Computed properties of ZnHfPtPd (F-43m)

ZnHfPtPd was derived from MgHfPtPd (F-43m) by replacing Mg by Zn.

How was it computed?
r2SCAN: meta-GGA DFT (our DFT code), gave the structure
PBEsol: plane-wave DFT (our DFT code), relaxed for itself

Computing times, on virtual CPUs of a shared AMD EPYC server
Method | k-points | One run
r2SCAN (our DFT code) | 10×10×10 | 38 s on 1 CPU
r2SCAN (VASP) | 10×10×10 | not given
PBEsol (our DFT code) | 10×10×10 | 19 s on 1 CPU
TM (VASP) | 10×10×10 | not given
r2SCAN+D3(BJ)-ATM (our DFT code) | 10×10×10 | 19 s on 1 CPU
HSE06 (our DFT code) | 8×8×8 | 32 s on 4 CPUs
PBEsol+DMFT (w2dynamics) | 16×16×16 | not given
One run is the wall time to compute the 4-atom cell from scratch, at fixed geometry with those k-points, plus any analysis of its bands, orbitals and charges, which differs between methods. DMFT's k-points and times are for primitive cells, which can have fewer atoms, and one run covers its bands and all the iterations of its loop.

The plasma energy is the unscreened one, from the bands' slopes on the Fermi surface, which was sampled on a fine grid of its own, and not on the k-mesh. It is not the plasmon's energy, which is shifted by transitions between bands. Among metals that have been measured, Drude fits to optical data mostly come within 10% of such values for simple and noble metals. They are up to about 40% lower for transition metals and their compounds, and lower still for strongly correlated ones. Spin-orbit coupling can matter with Hf and Pt: in tests on metals with 5d elements, it lowered the plasma energy by 5% typically and 17% at most. The product ρλ of resistivity and mean free path follows from the Fermi surface alone, which was sampled on a fine grid of its own, and not on the k-mesh. It assumes one mean free path λ for all electrons, and gives neither ρ nor λ by itself. The smaller it is, the less resistivity a thin film's or wire's surfaces add. As a guide to real films it is rough: among metals that have been measured, fits to resistivity against thickness match it for some, and are larger for most, at times tenfold. Spin-orbit coupling can matter with Hf and Pt: in tests on W and Pt, it raised ρλ by 10 to 25%.

Where are the atoms?
The crystal is cubic, F-43m (No. 216), with a = 6.365 Å. Its sites are Zn 4a (0, 0, 0); Pd 4c (1/4, 1/4, 1/4); Hf 4b (0, 0, 1/2); Pt 4d (1/4, 1/4, 3/4).

What is known of its stability?
At 0 K, PBEsol finds an imaginary vibration in a supercell of 256 atoms, which may only come from too few k-points.

What does the calculation predict?
Property | Method and value
Formation energy (eV/atom) | r2SCAN gives −0.841, PBEsol gives −0.790
Volume per atom (Å³) | r2SCAN gives 16.12, PBEsol gives 15.86
Drude plasma energy (mean over directions), in eV | r2SCAN gives 5.62, PBEsol gives 5.46
Resistivity times mean free path, ρλ (mean over directions), in 10⁻¹⁶ Ω m² | r2SCAN gives 10.2, PBEsol gives 10.1

It has no band gap in r2SCAN. It has none in HSE06 either. Dynamical mean-field theory (PBEsol+DMFT in w2dynamics; U = 5.1 eV and J = 0.7 eV on Pd d) describes the paramagnet at 600 K. Such results depend on U and J. The paramagnet is a Fermi liquid. It has a mass enhancement of 1.0 and no large unscreened d moment.